Relaxed structures: YNbO4

In YNbO4, one Nb atom in 4 was replaced by Mn, Ag or Cd. All runs used one cell of 24 atoms, in which the atoms and the lattice relaxed.

Mn substituting for Nb in YNbO4 (C2/c), 1 in 4, spin-polarized, relaxed in HSE06:
24
Lattice="0.045 -5.5257 3.5901 0.045 5.5257 3.5901 -7.3693 0 0.2379" pbc="T T T"
O -2.361 -0.473 0.676
Y -0.91 1.317 0.927
O -6.828 -0.473 1.417
O -4.314 0.527 2.424
O -1.121 3.104 2.435
O -4.81 -2.266 2.479
Y -2.744 -1.37 2.75
Nb -2.724 4.057 2.77
Nb -6.42 -1.468 2.912
Y -6.4 4.156 2.932
O -0.654 -2.422 3.01
O -1.2 0.389 3.033
O -4.334 3.259 3.204
O -3.107 -3.184 4.404
O -6.046 -0.427 4.406
Nb -0.865 1.43 4.517
O -6.645 2.36 4.459
Mn -4.55 -4.071 4.636
Y -4.55 1.416 4.636
O -2.454 2.36 4.814
O -5.992 -3.184 4.868
O -3.053 -0.427 4.866
O -0.53 0.389 6.002
O -4.785 0.527 6.848

Mn substituting for Nb in YNbO4 (C2/c), 1 in 4, spin-polarized, relaxed in PBEsol:
24
Lattice="0.0127 -5.4805 3.5269 0.0127 5.4805 3.5269 -7.4459 0 0.301" pbc="T T T"
O -2.397 -0.46 0.668
Y -0.928 1.294 0.919
O -6.904 -0.46 1.472
O -4.381 0.523 2.413
O -4.825 -2.273 2.518
O -1.108 3.051 2.454
Y -2.788 -1.344 2.725
Nb -2.792 3.944 2.745
O -0.734 -2.429 2.911
Nb -6.496 -1.536 2.922
Y -6.501 4.137 2.941
O -1.249 0.385 3.003
O -4.463 3.207 3.149
O -3.123 -3.134 4.41
O -6.136 -0.429 4.378
Nb -0.915 1.492 4.446
O -6.707 2.374 4.509
Mn -4.638 -3.967 4.597
Y -4.638 1.385 4.597
O -2.569 2.374 4.685
O -6.152 -3.134 4.784
O -3.14 -0.429 4.815
O -0.581 0.385 5.889
O -4.895 0.523 6.78

Mn substituting for Nb in YNbO4 (C2/c), 1 in 4, spin-polarized, relaxed in r2SCAN:
24
Lattice="0.0456 -5.5253 3.5972 0.0456 5.5253 3.5972 -7.3858 0 0.2374" pbc="T T T"
O -2.373 -0.464 0.685
Y -0.912 1.319 0.929
O -6.836 -0.464 1.41
O -4.327 0.518 2.435
O -1.114 3.099 2.445
O -4.814 -2.274 2.49
Y -2.751 -1.369 2.758
Nb -2.728 4.058 2.777
Nb -6.436 -1.468 2.915
Y -6.413 4.156 2.934
O -0.664 -2.426 3.01
O -1.193 0.378 3.033
O -4.35 3.251 3.202
O -3.101 -3.18 4.416
O -6.062 -0.418 4.42
Nb -0.866 1.43 4.526
O -6.654 2.368 4.476
Mn -4.559 -4.068 4.645
Y -4.559 1.413 4.645
O -2.465 2.368 4.813
O -6.017 -3.18 4.873
O -3.056 -0.418 4.87
O -0.54 0.378 6.019
O -4.791 0.518 6.855

Mn substituting for Nb in YNbO4 (C2/c), 1 in 4, spin-polarized, relaxed in r2SCAN+rVV10:
24
Lattice="0.0395 -5.4977 3.5779 0.0395 5.4977 3.5779 -7.3832 0 0.2485" pbc="T T T"
O -2.378 -0.456 0.685
Y -0.913 1.311 0.926
O -6.831 -0.456 1.415
O -4.333 0.512 2.428
O -1.107 3.075 2.447
O -4.806 -2.27 2.496
Y -2.754 -1.36 2.749
Nb -2.733 4.024 2.767
Nb -6.437 -1.473 2.91
Y -6.416 4.138 2.928
O -0.679 -2.423 2.982
O -1.192 0.37 3.02
O -4.364 3.228 3.181
O -3.097 -3.156 4.41
O -6.069 -0.412 4.407
Nb -0.873 1.434 4.503
O -6.649 2.366 4.482
Mn -4.565 -4.035 4.628
Y -4.565 1.402 4.628
O -6.034 -3.156 4.845
O -3.061 -0.412 4.849
O -2.481 2.366 4.774
O -0.555 0.37 5.987
O -4.797 0.512 6.827

Ag substituting for Nb in YNbO4 (C2/c), 1 in 4, relaxed in HSE06:
24
Lattice="0.203 -5.4459 3.8967 0.203 5.4459 3.8967 -6.8945 0 -0.0729" pbc="T T T"
O -2.542 -0.357 0.807
Ag -4.258 0.881 0.929
O -5.974 -0.357 1.051
O -4.52 -2.226 2.489
O -1.046 3.183 2.522
Y -5.841 4.002 2.822
Y -2.473 -1.444 2.932
Nb -5.885 -1.084 2.906
O -4.126 0.406 2.854
O -0.754 0.346 3.062
O -0.373 -2.263 3.304
O -3.794 3.22 3.265
O -6.154 2.294 4.449
O -2.685 -3.2 4.534
O -5.716 -0.36 4.681
Y -4.055 1.496 4.825
Y -0.608 -4.036 4.862
Nb -0.608 1.097 4.862
O -2.394 -0.36 4.969
O -5.425 -3.2 5.117
O -1.957 2.294 5.202
Nb -2.225 -1.084 6.744
O -0.462 0.346 6.661
O -3.984 0.406 6.796

Ag substituting for Nb in YNbO4 (C2/c), 1 in 4, relaxed in PBEsol:
24
Lattice="0.1955 -5.413 3.8941 0.1955 5.413 3.8941 -6.8792 0 -0.0603" pbc="T T T"
O -2.539 -0.351 0.819
Ag -4.251 0.894 0.936
O -5.962 -0.351 1.053
O -4.511 -2.244 2.495
O -1.039 3.142 2.523
Y -5.828 3.97 2.826
Y -2.478 -1.443 2.94
Nb -5.876 -1.082 2.917
O -4.139 0.383 2.878
O -0.76 0.334 3.054
O -0.388 -2.271 3.303
O -3.795 3.169 3.271
O -2.666 -3.141 4.535
O -6.144 2.306 4.459
O -5.71 -0.342 4.699
Y -4.055 1.485 4.83
Y -0.616 -4.008 4.86
Nb -0.616 1.091 4.86
O -2.4 -0.342 4.961
O -5.445 -3.141 5.125
O -1.967 2.306 5.201
Nb -2.234 -1.082 6.743
O -0.471 0.334 6.666
O -3.972 0.383 6.782

Ag substituting for Nb in YNbO4 (C2/c), 1 in 4, relaxed in r2SCAN:
24
Lattice="0.1993 -5.4485 3.9072 0.1993 5.4485 3.9072 -6.9249 0 -0.0649" pbc="T T T"
O -2.551 -0.355 0.812
Ag -4.278 0.898 0.936
O -6.006 -0.355 1.061
O -4.54 -2.246 2.502
O -1.048 3.172 2.535
Y -5.867 4.004 2.835
Y -2.49 -1.444 2.945
Nb -5.913 -1.096 2.922
O -4.148 0.39 2.881
O -0.768 0.345 3.072
O -0.384 -2.277 3.31
O -3.817 3.202 3.278
O -2.688 -3.174 4.548
O -6.182 2.311 4.472
O -5.744 -0.357 4.701
Y -4.079 1.492 4.843
Y -0.617 -4.037 4.876
Nb -0.617 1.107 4.876
O -2.414 -0.357 4.986
O -5.47 -3.174 5.139
O -1.976 2.311 5.215
O -0.465 0.345 6.68
Nb -2.245 -1.096 6.765
O -4.01 0.39 6.806

Ag substituting for Nb in YNbO4 (C2/c), 1 in 4, relaxed in r2SCAN+rVV10:
24
Lattice="0.1967 -5.4218 3.8977 0.1967 5.4218 3.8977 -6.9063 0 -0.0612" pbc="T T T"
O -2.545 -0.354 0.813
Ag -4.267 0.896 0.936
O -5.99 -0.354 1.059
O -4.526 -2.244 2.5
O -1.044 3.146 2.531
Y -5.854 3.986 2.833
Y -2.484 -1.436 2.937
Nb -5.898 -1.095 2.919
O -4.141 0.389 2.875
O -0.766 0.34 3.061
O -0.388 -2.276 3.3
O -3.812 3.178 3.27
O -2.684 -3.149 4.546
O -6.166 2.31 4.468
O -5.733 -0.351 4.696
Y -4.071 1.484 4.834
Y -0.617 -4.02 4.864
Nb -0.617 1.103 4.864
O -2.408 -0.351 4.972
O -5.457 -3.149 5.122
O -1.975 2.31 5.2
Nb -2.243 -1.095 6.749
O -0.469 0.34 6.667
O -4 0.389 6.792

Cd substituting for Nb in YNbO4 (C2/c), 1 in 4, spin-polarized, relaxed in HSE06:
24
Lattice="-0.0534 -5.5459 3.5593 -0.0534 5.5459 3.5593 -7.5914 0 0.4203" pbc="T T T"
O -2.5 -0.468 0.73
Y -0.962 1.24 0.942
O -7.016 -0.468 1.575
O -1.377 3.231 2.623
O -4.633 0.075 2.717
O -4.891 -2.544 2.848
O -0.601 -2.315 2.821
Nb -3.134 4.097 2.814
Y -2.809 -1.337 2.852
O -4.679 3.002 3.016
Nb -6.435 -1.449 3.05
O -1.369 0.512 3.073
O -6.367 -0.367 4.526
Nb -1.016 1.627 4.502
O -6.921 2.415 4.545
O -2.804 -2.925 4.629
Cd -4.811 -4.045 4.712
Y -4.811 1.346 4.712
O -6.819 -2.925 4.794
O -3.256 -0.367 4.898
O -2.702 2.415 4.878
O -0.663 0.512 5.93
Y -6.813 -1.337 6.572
O -4.99 0.075 6.706

Cd substituting for Nb in YNbO4 (C2/c), 1 in 4, spin-polarized, relaxed in r2SCAN:
24
Lattice="-0.0514 -5.5338 3.5685 -0.0514 5.5338 3.5685 -7.5997 0 0.417" pbc="T T T"
O -2.508 -0.452 0.734
Y -0.963 1.256 0.944
O -7.017 -0.452 1.571
O -1.353 3.228 2.643
O -4.644 0.065 2.738
O -0.624 -2.306 2.814
Nb -3.132 4.083 2.82
O -4.882 -2.553 2.87
Y -2.814 -1.334 2.858
O -4.695 2.981 3.004
Nb -6.445 -1.45 3.054
O -1.364 0.511 3.073
O -6.403 -0.355 4.535
Nb -1.014 1.629 4.513
O -2.826 -2.925 4.638
O -6.909 2.423 4.578
Cd -4.814 -4.059 4.721
Y -4.814 1.328 4.721
O -6.802 -2.925 4.805
O -3.225 -0.355 4.908
O -2.719 2.423 4.864
O -0.664 0.511 5.952
Y -6.815 -1.334 6.585
O -4.985 0.065 6.705

Cd substituting for Nb in YNbO4 (C2/c), 1 in 4, spin-polarized, relaxed in r2SCAN+rVV10:
24
Lattice="-0.0569 -5.5054 3.5498 -0.0569 5.5054 3.5498 -7.5898 0 0.4266" pbc="T T T"
O -2.504 -0.441 0.738
Y -0.963 1.25 0.941
O -7.012 -0.441 1.57
O -1.338 3.211 2.641
O -4.648 0.05 2.728
O -0.645 -2.294 2.79
Y -2.81 -1.327 2.85
Nb -3.136 4.054 2.814
O -4.864 -2.551 2.877
Nb -6.436 -1.451 3.044
O -4.709 2.955 2.98
O -1.362 0.508 3.06
O -6.412 -0.347 4.519
Nb -1.02 1.637 4.491
O -2.83 -2.908 4.639
O -6.892 2.424 4.588
Cd -4.815 -4.046 4.704
Y -4.815 1.316 4.704
O -6.8 -2.908 4.769
O -2.737 2.424 4.819
O -3.218 -0.347 4.889
O -0.678 0.508 5.921
Y -6.819 -1.327 6.558
O -4.981 0.05 6.679
